Sc4CoAg2Ga (R-3m)

Sc4CoAg2Ga was modelled from Sc4CoCu2Ga (R-3m) by replacing Cu by Ag.

Structure relaxed by r2SCAN in our DFT code. Relaxed separately: the hybrid HSE06 (our DFT code), PBEsol (our DFT code) and the machine-learned potential PET-OMat-S.

Computing times, on virtual CPUs of a shared AMD EPYC server
Method | k-points | One run
r2SCAN (our DFT code) | 10×10×10 | 95 s on 1 CPU
r2SCAN (VASP) | 10×10×10 | not given
PBEsol (our DFT code) | 10×10×10 | 75 s on 1 CPU
r2SCAN+rVV10 (our DFT code) | 10×10×10 | 67 s on 1 CPU
HSE06 (our DFT code) | 8×8×8 | 45 s on 12 CPUs
PET-OMat-S | n/a | under 1 s on 1 CPU
One run is the wall time to compute the 8-atom cell from scratch, at fixed geometry with those k-points, plus any analysis of its bands, orbitals and charges, which differs between methods.

The properties listed below are for a state with no moment on Co. HSE06 tends to make a metal's bands too wide and its moments too large, so a GGA is often nearer to measurement. The density of states is a broadened average over interpolated bands, and can be 20% or more from the value at the Fermi level itself.

The crystal is trigonal (R-3m). Its primitive cell in fractional coordinates:
a, b, c = 4.713, 4.713, 8.111 Å; α, β, γ = 106.89°, 90°, 60°
Sc 0.1177 0.7646 0.6468
Sc 0.8823 0.2354 0.3532
Sc 0.3698 0.2605 0.8907
Sc 0.6302 0.7395 0.1093
Co 0 0 0
Ag 0.2462 0.5077 0.2615
Ag 0.7538 0.4923 0.7385
Ga 0.5 0 0.5

Property | r2SCAN | HSE06 | PBEsol | PET-OMat-S
Formation energy (eV/atom) | −0.355 | −0.314 | −0.393 | −0.371
Volume per atom (Å³) | 18.37 | 18.54 | 17.87 | 18.71
Bulk modulus (GPa) | n/a | n/a | 99 | 86
Density of states at E_F (states/eV per atom) | 0.63 | 0.52 | 0.68 | n/a
Shear modulus (GPa) | n/a | n/a | 37 | 31
Debye temperature from elasticity (K) | n/a | n/a | 313 | 291
Highest phonon at Γ (cm⁻¹) | n/a | n/a | 240 | 228

It has no band gap in r2SCAN. It has none in HSE06 either.

At 0 K, PBEsol finds no imaginary vibration at the zone centre.